Crystal record: Rb2CoTe2O6 (C2/m)

The starting structure is that of Cs2CdSe2O6 (R-3m), with Cd replaced by Co, Cs replaced by Rb, and Se replaced by Te.

VASP relaxed the atoms and the lattice in PBE+U, with PBE PAW potentials (O, Co, Rb_sv, Te), a 520 eV cutoff, Gaussian smearing of 0.05 eV, U = 3.32 eV on Co d and 4×3×3 k-points along the computed cell's own vectors. r2SCAN was run once at that geometry, with no U, from the same starting spins. The spins are collinear and spin–orbit coupling is left out, so no moment has an orbital part. An atom's moment is the part within a sphere round it, so the atoms' moments needn't add up to the cell's. In a test, such moments on V to Ni lay typically 0.2 to 0.4 μB from measured ordered moments. In a test, a search of spin orders like the one below ended with antiparallel spins for three in four known antiferromagnets, and with parallel ones for seven in eight ferromagnets.

Computing times, on virtual CPUs of a shared Intel Xeon server
Method | k-points | Work | Runs | Total CPU time
PBE+U (VASP) | 4×3×3 | 1 cell of 22 atoms, relaxed | 8 | 3.9 h
r2SCAN (VASP) | 4×3×3 | 1 cell of 22 atoms, fixed geometry | 1 | 90 min
A total includes any relaxation, mostly from another method's geometry, and further runs for band edges, spin states, other properties or references, whose cells and meshes can differ.

The PBE+U formation energy is against the pure elements, each relaxed by the same method but with no U on Co. It includes the fitted corrections of Wang et al. (2021) that the Materials Project uses: −0.687 eV for each O and −1.638 eV for each Co. In a test on known compounds, such values lay typically 0.05 eV per atom from measured enthalpies, and over 0.18 in one case of ten. It doesn't show whether the crystal is stable against other compounds.

Property | Method and value
Net spin moment of the 22-atom cell | PBE+U gives 0.00 μB, r2SCAN gives 0.00 μB
Formation energy | PBE+U gives −1.636 eV/atom
Volume | PBE+U gives 18.26 Å³ per atom

In PBE+U the state given has antiparallel spins that cancel, and a gap at the computed k-points. Its spins started with sizes of 4 μB on Co. The cell was doubled to hold this order. The crystal was first relaxed from a start with parallel spins, and two other patterns of signs were then tried at that geometry. The lower lay 13 meV per atom of Co below the first state, so it was relaxed in its turn and is the one given. The first had parallel spins, with a net moment of 6.00 μB for this cell. An order that wasn't tried may lie lower. The relaxation kept the symmetry of the atoms and their starting spins. Any distortions of under 0.02 Å were then averaged out. The crystal started in the space group R-3m and ended in C2/m. That change may belong to this one state at 0 K, and need not be seen in a sample.

The crystal is monoclinic (C2/m). Its 22-atom cell in POSCAR format:
Rb2CoTe2O6
1.0
5.8689 0 0
0 3.3795 -6.636
0 6.898 6.7073
O Co Rb Te
12 2 4 4
Direct
0.751 0.2194 0.0139
0.5 0.4725 0.2604
0.249 0.2194 0.0139
0.249 0.7806 0.9861
0.751 0.7806 0.9861
0.5 0.5275 0.7396
0.251 0.7194 0.5139
0 0.9725 0.7604
0.749 0.7194 0.5139
0.749 0.2806 0.4861
0.251 0.2806 0.4861
0 0.0275 0.2396
0 0 0
0.5 0.5 0.5
0 0.3736 0.8158
0 0.6264 0.1842
0.5 0.8736 0.3158
0.5 0.1264 0.6842
0.5 0.221 0.1388
0.5 0.779 0.8612
0 0.721 0.6388
0 0.279 0.3612

Spin moments in μB, in the same order of atoms:
PBE+U: 0.03 −0.02 0.03 0.03 0.03 −0.02 −0.03 0.02 −0.03 −0.03 −0.03 0.02 2.74 −2.74 0.00 0.00 0.00 0.00 0.00 0.00 0.00 0.00
r2SCAN: 0.04 −0.02 0.04 0.04 0.04 −0.02 −0.04 0.02 −0.04 −0.04 −0.04 0.02 2.71 −2.71 0.00 0.00 0.00 0.00 0.00 0.00 0.00 0.00